Crystal record: Zr3IrNi3Si5 (R3m)

This crystal was derived from V3RuNi3Si5 (R3m; itself made from NiSi2 by substitution) by replacing Ru by Ir, then replacing V by Zr.

VASP relaxed the cell in PBEsol, with PBE PAW potentials (Si, Ni, Zr_sv, Ir), a 500 eV cutoff, Gaussian smearing of 0.1 eV. A copy was also relaxed with the machine-learned potential MACE-MPA-0.

Computing times, on virtual CPUs of a shared Intel Xeon server
Method | k-points | One run
PBEsol (VASP) | 9×9×9 | 2.3 min on 8 CPUs
MACE-MPA-0 | n/a | under 1 s on 1 CPU
One run is the wall time to compute the 12-atom cell from scratch, at fixed geometry with those k-points, plus any analysis of its bands, orbitals and charges, which differs between methods.

The properties listed below are for a state with no moment on Ni. The density of states is a broadened average over interpolated bands, and can be 20% or more from the value at the Fermi level itself.

data_Zr3IrNi3Si5
_symmetry_space_group_name_H-M 'R3m'
_symmetry_Int_Tables_number 160
_cell_length_a 3.932
_cell_length_b 3.932
_cell_length_c 43.136
_cell_angle_alpha 90
_cell_angle_beta 90
_cell_angle_gamma 120
loop_
_atom_site_label
_atom_site_fract_x
_atom_site_fract_y
_atom_site_fract_z
Si1 0 0 0.6882
Si2 0 0 0.437
Si3 0 0 0.8073
Si4 0 0 0.9419
Si5 0 0 0.3107
Zr1 0 0 0.0632
Zr2 0 0 0.1825
Zr3 0 0 0.5665
Ni1 0 0 0.7537
Ni2 0 0 0.4901
Ni3 0 0 0.2584
Ir1 0 0 0.0005

At 0 K, MACE-MPA-0 finds no imaginary vibration in a supercell of 48 atoms.

Formation energy (eV/atom): PBEsol gives −0.543, MACE-MPA-0 gives −0.459
Volume per atom (Å³): PBEsol gives 16.04, MACE-MPA-0 gives 16.43
Bulk modulus (GPa): MACE-MPA-0 gives 122
Density of states within 0.4 eV of E_F (states/eV per atom): PBEsol gives 0.48

It has no band gap in PBEsol.